Relaxed structures: InGa7P2As6

In InGa7P2As6, one As atom in 12 (site 3 of 6) was replaced by Sb or Bi. All runs used one cell of 32 atoms, in which the atoms and the lattice relaxed.

InGa7P2As6 (Cm), relaxed in HSE06:
{"group": "Cm", "cell": {"a": 27.303, "b": 4.003, "c": 6.943, "beta": 104.72}, "sites": [["As", "2a", 0.035, 0.5, 0.8554], ["As", "2a", 0.0369, 0, 0.384], ["As", "2a", 0.2789, 0.5, 0.1143], ["As", "2a", 0.2793, 0, 0.611], ["As", "2a", 0.4011, 0, 0.0674], ["As", "2a", 0.4067, 0.5, 0.5731], ["Ga", "2a", 0.0012, 0, 0.6676], ["Ga", "2a", 0.1288, 0.5, 0.9599], ["Ga", "2a", 0.1296, 0, 0.4654], ["Ga", "2a", 0.2466, 0.5, 0.4135], ["Ga", "2a", 0.2481, 0, 0.9149], ["Ga", "2a", 0.372, 0.5, 0.2087], ["Ga", "2a", 0.373, 0, 0.7029], ["In", "2a", 0.4997, 0, 0.1662], ["P", "2a", 0.1564, 0.5, 0.3225], ["P", "2a", 0.1579, 0, 0.8253]]}

InGa7P2As6 (started in Cm), relaxed in PBEsol:
32
Lattice="-1.756 -3.9849 6.6843 1.756 -3.9845 -6.6841 11.8397 1.9922 6.6794" pbc="T T T"
Ga 4.418 -3.985 -3.578
As 2.955 -3.985 -1.606
Ga 7.033 -3.984 -0.535
Ga 3.531 -5.977 -0.291
Ga 3.531 -1.993 -0.291
As 5.911 -1.992 0.347
In -0.283 -5.976 1.113
In -0.283 -1.992 1.113
Ga 9.704 -1.993 1.374
As 2.229 -5.978 1.772
As 2.229 -1.993 1.772
As 12.041 -1.992 2.07
Ga 6.112 -5.977 2.795
Ga 6.112 -1.992 2.795
Ga 2.662 -3.985 3.107
P 8.404 -1.993 3.401
As 5.034 -3.985 3.719
As 5.034 0 3.719
Ga 12.395 -1.992 4.442
Ga 8.857 -3.985 4.689
Ga 8.857 0 4.689
As 1.199 -3.985 5.078
As 11.26 -3.984 5.24
As 11.26 0 5.24
Ga 5.277 -3.985 6.149
P 7.571 -3.985 6.745
P 7.571 -0.001 6.744
As 4.155 -1.992 7.031
Ga 7.948 -1.993 8.058
As 10.285 -1.992 8.754
P 6.648 -1.993 10.086
Ga 10.639 -1.992 11.127

InGa7P2As6 (started in Cm), relaxed in r2SCAN:
32
Lattice="-1.7598 -3.9923 6.6982 1.7598 -3.9921 -6.698 11.8736 1.996 6.6955" pbc="T T T"
Ga 4.433 -3.992 -3.585
As 2.964 -3.992 -1.611
Ga 7.049 -3.992 -0.536
Ga 3.539 -5.989 -0.29
Ga 3.539 -1.996 -0.29
As 5.925 -1.996 0.349
In -0.283 -5.988 1.116
In -0.283 -1.996 1.116
Ga 9.735 -1.996 1.38
As 2.235 -5.989 1.777
As 2.236 -1.996 1.777
As 12.076 -1.995 2.076
Ga 6.129 -5.988 2.802
Ga 6.129 -1.996 2.802
Ga 2.673 -3.992 3.113
P 8.427 -1.996 3.41
As 5.048 -3.992 3.727
As 5.048 0 3.727
Ga 12.428 -1.996 4.451
Ga 8.886 -3.992 4.702
Ga 8.886 0 4.702
As 1.204 -3.993 5.088
As 11.294 -3.992 5.254
As 11.294 0 5.254
Ga 5.289 -3.992 6.162
P 7.588 -3.992 6.76
P 7.588 0 6.76
As 4.165 -1.996 7.047
Ga 7.976 -1.996 8.078
As 10.316 -1.996 8.775
P 6.667 -1.996 10.108
Ga 10.669 -1.996 11.149

Sb substituting for As (site 3 of 6) in InGa7P2As6 (Cm), 1 in 12, relaxed in HSE06:
32
Lattice="-1.7728 -4.0233 6.7468 1.7727 -4.0232 -6.7468 11.9552 2.0116 6.7427" pbc="T T T"
Ga 4.531 -4.024 -3.68
Sb 2.954 -4.022 -1.631
Ga 7.077 -4.026 -0.545
Ga 3.589 -6.108 -0.244
Ga 3.598 -1.939 -0.241
As 5.993 -1.998 0.367
In -0.284 -6.038 1.129
In -0.281 -2.008 1.127
Ga 9.786 -2.014 1.368
As 2.252 -6.037 1.791
As 2.254 -2.01 1.79
As 12.136 -2.013 2.052
Ga 6.189 -6.031 2.824
Ga 6.201 -2.015 2.831
Ga 2.704 -4.023 3.136
P 8.505 -2.015 3.44
As 5.118 -0.001 3.744
As 5.095 -4.022 3.754
Ga 12.366 -2.009 4.444
Ga 8.937 -4.035 4.739
Ga 8.923 0.011 4.739
As 1.22 -4.025 5.126
As 11.343 -4.043 5.303
As 11.333 0.021 5.302
Ga 5.34 -4.02 6.207
P 7.642 -4.018 6.808
P 7.618 -0.005 6.805
As 4.209 -2.025 7.109
Ga 8.038 -2.009 8.135
As 10.404 -2.01 8.835
P 6.718 -2.009 10.176
Ga 10.74 -2.013 11.231

Sb substituting for As (site 3 of 6) in InGa7P2As6 (Cm), 1 in 12, relaxed in PBEsol:
32
Lattice="-1.7644 -4.0049 6.7148 1.7644 -4.0047 -6.7146 11.9066 2.0023 6.7125" pbc="T T T"
Ga 4.513 -4.006 -3.659
Sb 2.933 -4.003 -1.624
Ga 7.049 -4.008 -0.54
Ga 3.576 -6.081 -0.245
Ga 3.588 -1.93 -0.241
As 5.971 -1.988 0.366
In -0.277 -6.01 1.126
In -0.273 -2 1.122
Ga 9.741 -2.005 1.361
As 2.25 -6.009 1.785
As 2.253 -2.002 1.783
As 12.08 -2.005 2.042
Ga 6.163 -6.003 2.81
Ga 6.178 -2.006 2.819
Ga 2.695 -4.005 3.125
P 8.472 -2.006 3.426
As 5.075 -4.003 3.737
As 5.098 -0.001 3.728
Ga 12.308 -2 4.424
Ga 8.898 -4.017 4.718
Ga 8.883 0.012 4.718
As 1.213 -4.008 5.102
As 11.294 -4.027 5.278
As 11.282 0.024 5.276
Ga 5.324 -4.001 6.179
P 7.614 -3.999 6.777
P 7.587 -0.006 6.774
As 4.193 -2.016 7.075
Ga 8.002 -2 8.097
As 10.357 -2 8.797
P 6.689 -2 10.129
Ga 10.699 -2.004 11.181

Sb substituting for As (site 3 of 6) in InGa7P2As6 (Cm), 1 in 12, relaxed in r2SCAN:
32
Lattice="-1.7684 -4.013 6.73 1.7684 -4.0128 -6.7299 11.9415 2.0064 6.7299" pbc="T T T"
Ga 4.528 -4.014 -3.668
Sb 2.946 -4.011 -1.627
Ga 7.068 -4.016 -0.541
Ga 3.586 -6.093 -0.243
Ga 3.596 -1.933 -0.24
As 5.985 -1.992 0.367
In -0.279 -6.023 1.128
In -0.275 -2.003 1.125
Ga 9.773 -2.009 1.368
As 2.256 -6.022 1.789
As 2.259 -2.004 1.787
As 12.114 -2.008 2.051
Ga 6.182 -6.016 2.819
Ga 6.193 -2.01 2.826
Ga 2.704 -4.013 3.131
P 8.492 -2.01 3.433
As 5.088 -4.012 3.747
As 5.112 -0.001 3.737
Ga 12.348 -2.004 4.436
Ga 8.927 -4.025 4.731
Ga 8.914 0.011 4.73
As 1.218 -4.015 5.114
As 11.328 -4.033 5.291
As 11.318 0.021 5.289
Ga 5.336 -4.009 6.194
P 7.632 -4.008 6.793
P 7.608 -0.005 6.791
As 4.205 -2.02 7.093
Ga 8.03 -2.004 8.119
As 10.388 -2.005 8.819
P 6.709 -2.004 10.153
Ga 10.728 -2.008 11.207

Bi substituting for As (site 3 of 6) in InGa7P2As6 (Cm), 1 in 12, relaxed in HSE06:
32
Lattice="-1.7758 -4.0309 6.7586 1.7758 -4.0309 -6.7586 11.9832 2.0154 6.7565" pbc="T T T"
Ga 4.568 -4.032 -3.706
Bi 2.935 -4.029 -1.641
Ga 7.086 -4.035 -0.545
Ga 3.608 -6.144 -0.228
Ga 3.622 -1.919 -0.224
As 6.018 -1.997 0.374
In -0.279 -6.05 1.135
In -0.275 -2.013 1.132
Ga 9.802 -2.019 1.363
As 2.262 -6.049 1.797
As 2.265 -2.014 1.794
As 12.154 -2.018 2.04
Ga 6.21 -6.041 2.83
Ga 6.227 -2.02 2.84
Ga 2.718 -4.03 3.144
P 8.533 -2.02 3.449
As 5.144 -0.001 3.75
As 5.113 -4.029 3.762
Ga 12.325 -2.012 4.436
Ga 8.954 -4.047 4.752
Ga 8.935 0.016 4.751
As 1.227 -4.034 5.136
As 11.359 -4.061 5.319
As 11.345 0.031 5.318
Ga 5.359 -4.026 6.22
P 7.66 -4.024 6.821
P 7.627 -0.007 6.818
As 4.226 -2.033 7.127
Ga 8.06 -2.012 8.151
As 10.432 -2.013 8.853
P 6.735 -2.011 10.194
Ga 10.768 -2.018 11.252

Bi substituting for As (site 3 of 6) in InGa7P2As6 (Cm), 1 in 12, relaxed in PBEsol:
32
Lattice="-1.7674 -4.0128 6.727 1.7675 -4.0125 -6.7268 11.9364 2.006 6.7272" pbc="T T T"
Ga 4.551 -4.015 -3.682
Bi 2.906 -4.009 -1.633
Ga 7.059 -4.018 -0.541
Ga 3.596 -6.118 -0.229
Ga 3.615 -1.909 -0.223
As 5.999 -1.987 0.374
In -0.27 -6.021 1.134
In -0.265 -2.006 1.129
Ga 9.757 -2.01 1.355
As 2.262 -6.023 1.792
As 2.266 -2.005 1.788
As 12.1 -2.01 2.027
Ga 6.185 -6.014 2.817
Ga 6.207 -2.011 2.83
Ga 2.71 -4.012 3.131
P 8.503 -2.011 3.437
As 5.094 -4.011 3.746
As 5.126 -0.002 3.734
Ga 12.256 -2.003 4.413
Ga 8.917 -4.031 4.731
Ga 8.895 0.019 4.73
As 1.222 -4.018 5.111
As 11.311 -4.047 5.297
As 11.294 0.036 5.295
Ga 5.344 -4.006 6.192
P 7.633 -4.004 6.791
P 7.596 -0.009 6.787
As 4.21 -2.025 7.092
Ga 8.026 -2.002 8.114
As 10.388 -2.004 8.816
P 6.708 -2.002 10.146
Ga 10.731 -2.01 11.203

Bi substituting for As (site 3 of 6) in InGa7P2As6 (Cm), 1 in 12, relaxed in r2SCAN:
32
Lattice="-1.7714 -4.021 6.7423 1.7713 -4.021 -6.7423 11.9714 2.0107 6.745" pbc="T T T"
Ga 4.564 -4.022 -3.692
Bi 2.924 -4.018 -1.634
Ga 7.079 -4.026 -0.542
Ga 3.607 -6.131 -0.226
Ga 3.622 -1.911 -0.221
As 6.011 -1.992 0.375
In -0.273 -6.035 1.134
In -0.268 -2.008 1.13
Ga 9.79 -2.014 1.363
As 2.268 -6.036 1.795
As 2.271 -2.007 1.793
As 12.135 -2.013 2.038
Ga 6.204 -6.027 2.825
Ga 6.221 -2.015 2.836
Ga 2.719 -4.021 3.138
P 8.521 -2.015 3.444
As 5.138 -0.001 3.743
As 5.107 -4.019 3.755
Ga 12.304 -2.008 4.425
Ga 8.946 -4.038 4.744
Ga 8.927 0.017 4.743
As 1.226 -4.024 5.124
As 11.345 -4.051 5.308
As 11.331 0.031 5.306
Ga 5.356 -4.015 6.207
P 7.652 -4.013 6.807
P 7.619 -0.007 6.804
As 4.223 -2.029 7.111
Ga 8.054 -2.007 8.135
As 10.419 -2.008 8.838
P 6.728 -2.006 10.171
Ga 10.758 -2.013 11.229
